Relaxed structures: MgTiTa

In MgTiTa, every Mg atom was replaced by Al, Zn or Cd. Each began in the structure of MgTiTa, and the atoms and the lattice relaxed within its symmetry.

MgTiTa (P4/nmm), relaxed in SG4 (VASP):
{"group": "P4/nmm", "origin": 2, "cell": {"a": 3.271, "c": 10.606}, "sites": [["Mg", "2c", 0.25, 0.25, 0.905], ["Ta", "2c", 0.25, 0.25, 0.5755], ["Ti", "2c", 0.25, 0.25, 0.281]]}

AlTiTa (P4/nmm), relaxed in PBEsol (our DFT code):
{"group": "P4/nmm", "origin": 2, "cell": {"a": 3.291, "c": 9.264}, "sites": [["Al", "2c", 0.25, 0.25, 0.9197], ["Ta", "2c", 0.25, 0.25, 0.5859], ["Ti", "2c", 0.25, 0.25, 0.2532]]}

AlTiTa (P4/nmm), relaxed in SG4 (VASP):
{"group": "P4/nmm", "origin": 2, "cell": {"a": 3.299, "c": 9.25}, "sites": [["Al", "2c", 0.25, 0.25, 0.9202], ["Ta", "2c", 0.25, 0.25, 0.5861], ["Ti", "2c", 0.25, 0.25, 0.2527]]}

ZnTiTa (P4/nmm), relaxed in PBEsol (our DFT code):
{"group": "P4/nmm", "origin": 2, "cell": {"a": 3.25, "c": 9.143}, "sites": [["Ta", "2c", 0.25, 0.25, 0.5885], ["Ti", "2c", 0.25, 0.25, 0.2435], ["Zn", "2c", 0.25, 0.25, 0.9244]]}

ZnTiTa (P4/nmm), relaxed in SG4 (VASP):
{"group": "P4/nmm", "origin": 2, "cell": {"a": 3.252, "c": 9.177}, "sites": [["Ta", "2c", 0.25, 0.25, 0.5885], ["Ti", "2c", 0.25, 0.25, 0.2436], ["Zn", "2c", 0.25, 0.25, 0.9243]]}

CdTiTa (P4/nmm), relaxed in PBEsol (our DFT code):
{"group": "P4/nmm", "origin": 2, "cell": {"a": 3.273, "c": 10.126}, "sites": [["Cd", "2c", 0.25, 0.25, 0.909], ["Ta", "2c", 0.25, 0.25, 0.5785], ["Ti", "2c", 0.25, 0.25, 0.2712]]}

CdTiTa (P4/nmm), relaxed in SG4 (VASP):
{"group": "P4/nmm", "origin": 2, "cell": {"a": 3.279, "c": 10.14}, "sites": [["Cd", "2c", 0.25, 0.25, 0.9091], ["Ta", "2c", 0.25, 0.25, 0.5786], ["Ti", "2c", 0.25, 0.25, 0.2712]]}

AlTiTa (P4/nmm), held on the lattice of MgTiTa, relaxed in r2SCAN (our DFT code):
{"group": "P4/nmm", "origin": 2, "cell": {"a": 3.292, "c": 10.653}, "sites": [["Al", "2c", 0.25, 0.25, 0.9109], ["Ta", "2c", 0.25, 0.25, 0.5798], ["Ti", "2c", 0.25, 0.25, 0.2599]]}

AlTiTa (P4/nmm), held on the lattice of MgTiTa, relaxed in PBEsol (our DFT code):
{"group": "P4/nmm", "origin": 2, "cell": {"a": 3.267, "c": 10.602}, "sites": [["Al", "2c", 0.25, 0.25, 0.9059], ["Ta", "2c", 0.25, 0.25, 0.5789], ["Ti", "2c", 0.25, 0.25, 0.2633]]}

AlTiTa (P4/nmm), held on the lattice of MgTiTa, relaxed in SG4 (VASP):
{"group": "P4/nmm", "origin": 2, "cell": {"a": 3.271, "c": 10.607}, "sites": [["Al", "2c", 0.25, 0.25, 0.9077], ["Ta", "2c", 0.25, 0.25, 0.5793], ["Ti", "2c", 0.25, 0.25, 0.262]]}
